Relaxed structures: Zr2Hf2S7Se

Hydrostatic pressure was applied to Zr2Hf2S7Se. The atoms and the lattice relaxed at each pressure.

Zr2Hf2S7Se (Cm), relaxed in HSE06 (VASP):
{"group": "Cm", "cell": {"a": 12.688, "b": 7.438, "c": 7.317, "beta": 124.67}, "sites": [["Hf", "2a", 0.1262, 0.5, 0.3751], ["Hf", "2a", 0.1275, 0.5, 0.8771], ["S", "2a", 0.3694, 0.5, 0.6094], ["S", "2a", 0.3702, 0.5, 0.1241], ["S", "2a", 0.3825, 0, 0.1406], ["S", "4b", 0.1209, 0.2634, 0.6202], ["S", "4b", 0.1299, 0.2628, 0.1287], ["Se", "2a", 0.3713, 0, 0.6312], ["Zr", "4b", 0.3757, 0.2518, 0.3723]]}

Zr2Hf2S7Se (Cm), relaxed in PBEsol (Quantum ESPRESSO):
{"group": "Cm", "cell": {"a": 12.551, "b": 7.335, "c": 7.246, "beta": 124.75}, "sites": [["Hf", "2a", 0.1262, 0.5, 0.3749], ["Hf", "2a", 0.1276, 0.5, 0.8771], ["S", "2a", 0.3719, 0.5, 0.6155], ["S", "2a", 0.3725, 0.5, 0.1231], ["S", "2a", 0.3801, 0, 0.1346], ["S", "4b", 0.1228, 0.2583, 0.6219], ["S", "4b", 0.1281, 0.2578, 0.1268], ["Se", "2a", 0.3683, 0, 0.6325], ["Zr", "4b", 0.3759, 0.2517, 0.3725]]}

Zr2Hf2S7Se (Cm), relaxed in r2SCAN (VASP):
{"group": "Cm", "cell": {"a": 12.703, "b": 7.453, "c": 7.322, "beta": 124.67}, "sites": [["Hf", "2a", 0.1262, 0.5, 0.3751], ["Hf", "2a", 0.1277, 0.5, 0.8773], ["S", "2a", 0.3694, 0.5, 0.6104], ["S", "2a", 0.3702, 0.5, 0.1231], ["S", "2a", 0.3824, 0, 0.1397], ["S", "4b", 0.1213, 0.2632, 0.6207], ["S", "4b", 0.1294, 0.2628, 0.1282], ["Se", "2a", 0.3711, 0, 0.6316], ["Zr", "4b", 0.3758, 0.2517, 0.3724]]}

Zr2Hf2S7Se (Cm), relaxed in SG4 (VASP):
{"group": "Cm", "cell": {"a": 12.503, "b": 7.323, "c": 7.21, "beta": 124.71}, "sites": [["Hf", "2a", 0.1262, 0.5, 0.3751], ["Hf", "2a", 0.1276, 0.5, 0.8772], ["S", "2a", 0.3719, 0.5, 0.6168], ["S", "2a", 0.3723, 0.5, 0.1216], ["S", "2a", 0.3802, 0, 0.1334], ["S", "4b", 0.1234, 0.2584, 0.6225], ["S", "4b", 0.1275, 0.2579, 0.1262], ["Se", "2a", 0.3682, 0, 0.6337], ["Zr", "4b", 0.3759, 0.2517, 0.3724]]}

Zr2Hf2S7Se (Cm), at 2 GPa, relaxed in HSE06 (VASP):
{"group": "Cm", "cell": {"a": 12.525, "b": 7.332, "c": 7.223, "beta": 124.74}, "sites": [["Hf", "2a", 0.1262, 0.5, 0.375], ["Hf", "2a", 0.1274, 0.5, 0.8769], ["S", "2a", 0.3715, 0.5, 0.6158], ["S", "2a", 0.3723, 0.5, 0.1221], ["S", "2a", 0.3803, 0, 0.1342], ["S", "4b", 0.1231, 0.259, 0.6224], ["S", "4b", 0.1277, 0.2585, 0.1266], ["Se", "2a", 0.3692, 0, 0.6332], ["Zr", "4b", 0.3758, 0.2517, 0.3724]]}

Zr2Hf2S7Se (Cm), at 2 GPa, relaxed in PBEsol (Quantum ESPRESSO):
{"group": "Cm", "cell": {"a": 12.384, "b": 7.226, "c": 7.149, "beta": 124.82}, "sites": [["Hf", "2a", 0.1263, 0.5, 0.3752], ["Hf", "2a", 0.1274, 0.5, 0.877], ["S", "2a", 0.3744, 0.5, 0.6227], ["S", "2a", 0.3746, 0.5, 0.1207], ["S", "2a", 0.3779, 0, 0.1277], ["S", "4b", 0.1251, 0.2535, 0.6242], ["S", "4b", 0.1257, 0.2531, 0.1244], ["Se", "2a", 0.3658, 0, 0.6343], ["Zr", "4b", 0.376, 0.2516, 0.3725]]}

Zr2Hf2S7Se (Cm), at 2 GPa, relaxed in r2SCAN (VASP):
{"group": "Cm", "cell": {"a": 12.545, "b": 7.349, "c": 7.232, "beta": 124.74}, "sites": [["Hf", "2a", 0.1262, 0.5, 0.375], ["Hf", "2a", 0.1276, 0.5, 0.8771], ["S", "2a", 0.3715, 0.5, 0.6166], ["S", "2a", 0.3722, 0.5, 0.1213], ["S", "2a", 0.3802, 0, 0.1336], ["S", "4b", 0.1234, 0.2591, 0.6228], ["S", "4b", 0.1273, 0.2586, 0.1262], ["Se", "2a", 0.3691, 0, 0.6335], ["Zr", "4b", 0.3759, 0.2516, 0.3725]]}

Zr2Hf2S7Se (Cm), at 2 GPa, relaxed in SG4 (VASP):
{"group": "Cm", "cell": {"a": 12.336, "b": 7.213, "c": 7.113, "beta": 124.79}, "sites": [["Hf", "2a", 0.1263, 0.5, 0.3752], ["Hf", "2a", 0.1277, 0.5, 0.8773], ["S", "2a", 0.3745, 0.5, 0.6241], ["S", "2a", 0.3745, 0.5, 0.1192], ["S", "2a", 0.3779, 0, 0.1264], ["S", "4b", 0.125, 0.2533, 0.1237], ["S", "4b", 0.1257, 0.2536, 0.6247], ["Se", "2a", 0.3656, 0, 0.6355], ["Zr", "4b", 0.376, 0.2516, 0.3727]]}

Zr2Hf2S7Se (Cm), at 4 GPa, relaxed in HSE06 (VASP):
{"group": "Cm", "cell": {"a": 12.386, "b": 7.241, "c": 7.143, "beta": 124.8}, "sites": [["Hf", "2a", 0.1261, 0.5, 0.3748], ["Hf", "2a", 0.1274, 0.5, 0.8767], ["S", "2a", 0.3733, 0.5, 0.6213], ["S", "2a", 0.3741, 0.5, 0.1205], ["S", "2a", 0.3783, 0, 0.1287], ["S", "4b", 0.1248, 0.2552, 0.6242], ["S", "4b", 0.1259, 0.2548, 0.1248], ["Se", "2a", 0.3675, 0, 0.6349], ["Zr", "4b", 0.3758, 0.2516, 0.3726]]}

Zr2Hf2S7Se (Cm), at 4 GPa, relaxed in PBEsol (Quantum ESPRESSO):
{"group": "Cm", "cell": {"a": 12.242, "b": 7.128, "c": 7.063, "beta": 124.88}, "sites": [["Hf", "2a", 0.1262, 0.5, 0.3752], ["Hf", "2a", 0.1277, 0.5, 0.8774], ["S", "2a", 0.3761, 0, 0.1218], ["S", "2a", 0.3763, 0.5, 0.1181], ["S", "2a", 0.3766, 0.5, 0.6292], ["S", "4b", 0.1237, 0.2489, 0.1222], ["S", "4b", 0.1269, 0.2491, 0.626], ["Se", "2a", 0.3636, 0, 0.636], ["Zr", "4b", 0.3761, 0.2516, 0.3729]]}

Zr2Hf2S7Se (Cm), at 4 GPa, relaxed in SG4 (VASP):
{"group": "Cm", "cell": {"a": 12.19, "b": 7.117, "c": 7.025, "beta": 124.86}, "sites": [["Hf", "2a", 0.1262, 0.5, 0.3751], ["Hf", "2a", 0.1276, 0.5, 0.8769], ["S", "2a", 0.3757, 0, 0.12], ["S", "2a", 0.3766, 0.5, 0.6305], ["S", "2a", 0.3767, 0.5, 0.1172], ["S", "4b", 0.123, 0.2489, 0.1217], ["S", "4b", 0.1278, 0.2493, 0.627], ["Se", "2a", 0.3637, 0, 0.6377], ["Zr", "4b", 0.376, 0.2517, 0.3726]]}

Zr2Hf2S7Se (Cm), at 8 GPa, relaxed in HSE06 (VASP):
{"group": "Cm", "cell": {"a": 12.162, "b": 7.092, "c": 7.013, "beta": 124.91}, "sites": [["Hf", "2a", 0.1262, 0.5, 0.3747], ["Hf", "2a", 0.1274, 0.5, 0.8763], ["S", "2a", 0.3751, 0, 0.1198], ["S", "2a", 0.3763, 0.5, 0.6302], ["S", "2a", 0.3772, 0.5, 0.1178], ["S", "4b", 0.1229, 0.2488, 0.122], ["S", "4b", 0.1277, 0.2492, 0.6274], ["Se", "2a", 0.3647, 0, 0.6373], ["Zr", "4b", 0.3759, 0.2515, 0.3726]]}

Zr2Hf2S7Se (Cm), at 8 GPa, relaxed in PBEsol (Quantum ESPRESSO):
{"group": "Cm", "cell": {"a": 12.012, "b": 6.976, "c": 6.932, "beta": 125.01}, "sites": [["Hf", "2a", 0.126, 0.5, 0.3748], ["Hf", "2a", 0.1276, 0.5, 0.8766], ["S", "2a", 0.3724, 0, 0.1121], ["S", "2a", 0.3798, 0.5, 0.639], ["S", "2a", 0.38, 0.5, 0.1161], ["S", "4b", 0.1204, 0.2421, 0.1189], ["S", "4b", 0.1303, 0.2429, 0.6294], ["Se", "2a", 0.361, 0, 0.6398], ["Zr", "4b", 0.376, 0.2517, 0.3726]]}

Zr2Hf2S7Se (Cm), at 8 GPa, relaxed in r2SCAN (VASP):
{"group": "Cm", "cell": {"a": 12.19, "b": 7.114, "c": 7.028, "beta": 124.91}, "sites": [["Hf", "2a", 0.1263, 0.5, 0.3751], ["Hf", "2a", 0.1274, 0.5, 0.8768], ["S", "2a", 0.3754, 0, 0.1199], ["S", "2a", 0.3763, 0.5, 0.6306], ["S", "2a", 0.3768, 0.5, 0.117], ["S", "4b", 0.1227, 0.2493, 0.1216], ["S", "4b", 0.1278, 0.2496, 0.6275], ["Se", "2a", 0.3646, 0, 0.6372], ["Zr", "4b", 0.376, 0.2515, 0.3726]]}

Zr2Hf2S7Se (Cm), at 8 GPa, relaxed in SG4 (VASP):
{"group": "Cm", "cell": {"a": 11.963, "b": 6.962, "c": 6.898, "beta": 124.98}, "sites": [["Hf", "2a", 0.1261, 0.5, 0.3751], ["Hf", "2a", 0.1275, 0.5, 0.8767], ["S", "2a", 0.3723, 0, 0.1106], ["S", "2a", 0.3799, 0.5, 0.6404], ["S", "2a", 0.3801, 0.5, 0.1146], ["S", "4b", 0.1197, 0.2422, 0.1183], ["S", "4b", 0.131, 0.2428, 0.6301], ["Se", "2a", 0.3607, 0, 0.6409], ["Zr", "4b", 0.376, 0.2517, 0.3725]]}
